Crystal record: Pb2TiMoO6 (Fm-3m)

Pb2TiMoO6 was derived from Sr2TiMoO6 (I4/m; itself made from SrMoO3 by substitution) by replacing Sr by Ba, then replacing Ba by Pb.

Method
The geometry is from PBE (GPAW, 800 eV cutoff) under symmetry constraints. Single-point runs followed with r2SCAN (VASP) and LDA (VASP). Values from the machine-learned potential SevenNet-l3i5 follow a separate relaxation.

Computing times, on virtual CPUs of a shared server
Method | k-points | One run
PBE (GPAW) | 7×7×7 | 1.9 min on 8 CPUs
LDA (VASP) | 7×7×7 | not given
r2SCAN (VASP) | 7×7×7 | not given
SevenNet-l3i5 | n/a | under 1 s on 1 CPU
One run is the wall time to compute the 10-atom cell from scratch, at fixed geometry with those k-points, plus any analysis of its bands, orbitals and charges, which differs between methods.

A machine-learned potential finds that this structure, once disturbed, distorts and gains at least 11 meV per atom. The density of states is a broadened average over interpolated bands, and can be 20% or more from the value at the Fermi level itself. PBE often misses the gap of magnetic compounds like this one. The spins were started parallel, and another order may lie lower.

Structure
{"space_group": "Fm-3m (No. 225)", "abc_angstrom": [7.993, 7.993, 7.993], "angles": [90, 90, 90], "sites": [["O", "24e", 0, 0, 0.2496], ["Ti", "4b", 0, 0, 0.5], ["Pb", "8c", 0.25, 0.25, 0.25], ["Mo", "4a", 0, 0, 0]]}

Properties
Property | Method and value
Formation energy (eV/atom) | PBE gives −1.882
Spin moment per atom (μB) | PBE gives 0.07, r2SCAN gives 0.20, LDA gives 0.00
Volume per atom (Å³) | PBE gives 12.77, SevenNet-l3i5 gives 13.04
Density of states at E_F (states/eV per atom) | PBE gives 0.39, r2SCAN gives 0.29, LDA gives 0.40

It has no band gap in PBE, and the states at the Fermi level are mainly Mo d. With 9×9×9 k-points in place of 7×7×7, PBE gives a spin moment per atom of 0.03 μB.

Stability
At 0 K, SevenNet-l3i5 finds it unstable, with imaginary vibration at the zone centre (down to 125i cm⁻¹).